Tetragonal Li5PSe from first principles

Li5PSe was derived from Li5PS (P4/mmm) by replacing S by Se.

How was it computed?
HSE06: hybrid DFT (VASP), gave the structure
r2SCAN: meta-GGA DFT (VASP), relaxed for itself
RPA@r2SCAN: random-phase approximation (VASP), at the HSE06 geometry

Computing times, on virtual CPUs of a shared AMD EPYC server
Method | k-points | One run
HSE06 (VASP) | 6×6×4 | not given
r2SCAN (VASP) | 6×6×4 | not given
MS2 (GPAW) | 6×6×4 | 2 min on 2 CPUs
r2SCAN0 (VASP) | 4×4×2 | not given
RPA@r2SCAN (VASP) | n/a | not given
One run is the wall time to compute the 7-atom cell from scratch, at fixed geometry with those k-points, plus any analysis of its bands, orbitals and charges, which differs between methods. Semilocal runs correct the energies, forces and stresses of HSE06 (VASP) for a coarse k-mesh, and a single run's time leaves them out. The RPA's time for a cell covers about twenty starts of its program, on the primitive cell and several k-meshes, which count as one run.

The formation energy's elemental references include orthorhombic P. The RPA's numerical error is about 5 meV per atom in a crystal with a clear gap and 15 in one without, or at times three times that, so it doesn't resolve smaller differences.

Where are the atoms?
The crystal is tetragonal (P4/mmm). Its primitive cell in POSCAR format:
Li5PSe
1.0
4.1355 0 0
0 4.1355 0
0 0 6.1214
Li P Se
5 1 1
Direct
0 0 0
0 0.5 0.2607
0 0.5 0.7393
0.5 0 0.2607
0.5 0 0.7393
0.5 0.5 0
0 0 0.5

What does the calculation predict?
Method | Band gap (eV) | Formation energy (eV/atom) | Volume per atom (Å³) | Harmonic-mean electron mass (m_e)
HSE06 | 2.00 | −0.987 | 14.96 | 0.438
r2SCAN | 1.83 | −1.036 | 15.02 | 0.471
RPA@r2SCAN | n/a | −1.029 | n/a | n/a

In HSE06 the gap is indirect; the valence edge is mainly P p; the conduction edge is mainly Li s, Li p and Se s. r2SCAN0 typically makes a semiconductor's gap 0.7 eV too wide. The hybrid r2SCAN0 in the program VASP disagrees on the band gap, giving 2.96 eV. Local-orbital PBEsol+D3(BJ) in the program PySCF disagrees on the band gap, giving 1.16 eV.

What is known of its stability?
At 0 K, PBEsol in the program VASP finds no imaginary vibration at the zone centre.